Relaxed structures: CaCo3V4O12

In CaCo3V4O12, every Ca atom was replaced by Mg, Sr or Cd. Each began in the structure of CaCo3V4O12, and the atoms and the lattice relaxed within its symmetry.

CaCo3V4O12 (Im-3), spin-polarized, relaxed in r2SCAN (VASP):
{"group": "Im-3", "cell": {"a": 7.32}, "sites": [["Ca", "2a", 0, 0, 0], ["Co", "6b", 0, 0, 0.5], ["O", "24g", 0, 0.3035, 0.182], ["V", "8c", 0.25, 0.25, 0.25]]}

CaCo3V4O12 (Im-3), spin-polarized, relaxed in PBEsol (VASP) (doubtful):
{"group": "Im-3", "cell": {"a": 7.216}, "sites": [["Ca", "2a", 0, 0, 0], ["Co", "6b", 0, 0, 0.5], ["O", "24g", 0, 0.3074, 0.1787], ["V", "8c", 0.25, 0.25, 0.25]]}

MgCo3V4O12 (Im-3), spin-polarized, unstable to distortion according to a learned potential, relaxed in PBEsol (VASP) (doubtful):
{"group": "Im-3", "cell": {"a": 7.185}, "sites": [["Co", "6b", 0, 0, 0.5], ["Mg", "2a", 0, 0, 0], ["O", "24g", 0, 0.3057, 0.1768], ["V", "8c", 0.25, 0.25, 0.25]]}

SrCo3V4O12 (Im-3), spin-polarized, relaxed in PBEsol (VASP) (doubtful):
{"group": "Im-3", "cell": {"a": 7.253}, "sites": [["Co", "6b", 0, 0, 0.5], ["O", "24g", 0, 0.31, 0.1807], ["Sr", "2a", 0, 0, 0], ["V", "8c", 0.25, 0.25, 0.25]]}

CdCo3V4O12 (Im-3), spin-polarized, relaxed in PBEsol (VASP) (doubtful):
{"group": "Im-3", "cell": {"a": 7.221}, "sites": [["Cd", "2a", 0, 0, 0], ["Co", "6b", 0, 0, 0.5], ["O", "24g", 0, 0.31, 0.1791], ["V", "8c", 0.25, 0.25, 0.25]]}

SrCo3V4O12 (Im-3), held on the lattice of CaCo3V4O12, spin-polarized, relaxed in r2SCAN (VASP):
{"group": "Im-3", "cell": {"a": 7.32}, "sites": [["Co", "6b", 0, 0, 0.5], ["O", "24g", 0, 0.306, 0.184], ["Sr", "2a", 0, 0, 0], ["V", "8c", 0.25, 0.25, 0.25]]}

SrCo3V4O12 (Im-3), held on the lattice of CaCo3V4O12, spin-polarized, relaxed in PBEsol (VASP) (doubtful):
{"group": "Im-3", "cell": {"a": 7.217}, "sites": [["Co", "6b", 0, 0, 0.5], ["O", "24g", 0, 0.31, 0.1808], ["Sr", "2a", 0, 0, 0], ["V", "8c", 0.25, 0.25, 0.25]]}
